Crystal record: NaInTe2 (P-3m1)

The starting structure is a calculated one from the Alexandria database (agm002347269).

Structure relaxed by r2SCAN in the program VASP. Also run on that structure: the hybrid HSE06 (VASP).

Computing times, on virtual CPUs of a shared Intel Xeon server
Method | k-points | One run
r2SCAN (VASP) | 9×9×5 | not given
r2SCAN+D3(BJ) (GPAW) | 9×9×5 | 3.1 min on 2 CPUs
HSE06 (VASP) | 8×8×6 | not given
PBE0 (VASP) | 5×5×3 | not given
RPA@r2SCAN (VASP) | n/a | not given
One run is the wall time to compute the 4-atom cell from scratch, at fixed geometry with those k-points, plus any analysis of its bands, orbitals and charges, which differs between methods. HSE06 (VASP) takes its exact exchange from every second k-point along each axis. The RPA's time for a cell covers about twenty starts of its program, on the primitive cell and several k-meshes, which count as one run.

Spin-orbit coupling is left out of the properties listed below, though the crystal holds Te. For the thermal conductivity, force constants were fitted to randomly displaced supercells, with k-meshes of their own, for the phonons' Boltzmann equation with three-phonon, four-phonon and isotope scattering. The crystal is perfect, ordered and at its 0 K volume, and conduction and scattering by electrons are left out. With r2SCAN or PBEsol, half of about 90 measured crystals came within a fifth and nine in ten within a factor of 2, not counting the softest and most anharmonic, for which no value is given. Heat that tunnels between modes is added, by Wigner's formula. Where no program gave Born charges under r2SCAN, PBEsol's were used, which in eleven tests changed a value by up to 4%. A learned potential lacks long-range dipole forces, and is typically 10 to 25% from DFT.

The crystal is trigonal, P-3m1 (No. 164), with a = 4.305 Å, c = 7.556 Å. Its sites are Na 1a (0, 0, 0); In 1b (0, 0, 1/2); Te 2d (1/3, 2/3, 0.277).

Method | Band gap (eV) | Formation energy (eV/atom) | Volume per atom (Å³) | Mean lattice thermal conductivity at 300 K (W/(m K))
r2SCAN | 0.70 | −0.710 | 30.32 | 1.06
HSE06 | 1.00 | n/a | n/a | n/a

In r2SCAN the gap is indirect; the valence edge is mainly Te p; the conduction edge is mainly In s and Te p. PBE0 typically makes a semiconductor's gap 0.5 eV too wide. The hybrid PBE0 in the program VASP disagrees on the band gap, giving 1.62 eV. PBEsol+D3(BJ)+SOC in the program GPAW disagrees on the band gap, giving 0.17 eV.

A sample of this composition has been made, with a cell that fits I4/mcm (quoted by Elbaa et al., 2026).

At 0 K, PBEsol in the program VASP finds no imaginary vibration at the zone centre, though BEEF-vdW in the program VASP finds it unstable, with imaginary vibration at the zone centre (down to 32i cm⁻¹). The RPA's numerical error is about 5 meV per atom in a crystal with a clear gap and 15 in one without, or at times three times that, so it doesn't resolve smaller differences. In RPA@r2SCAN (VASP), at the r2SCAN geometry, this crystal's formation energy from the elements is −0.701 eV/atom.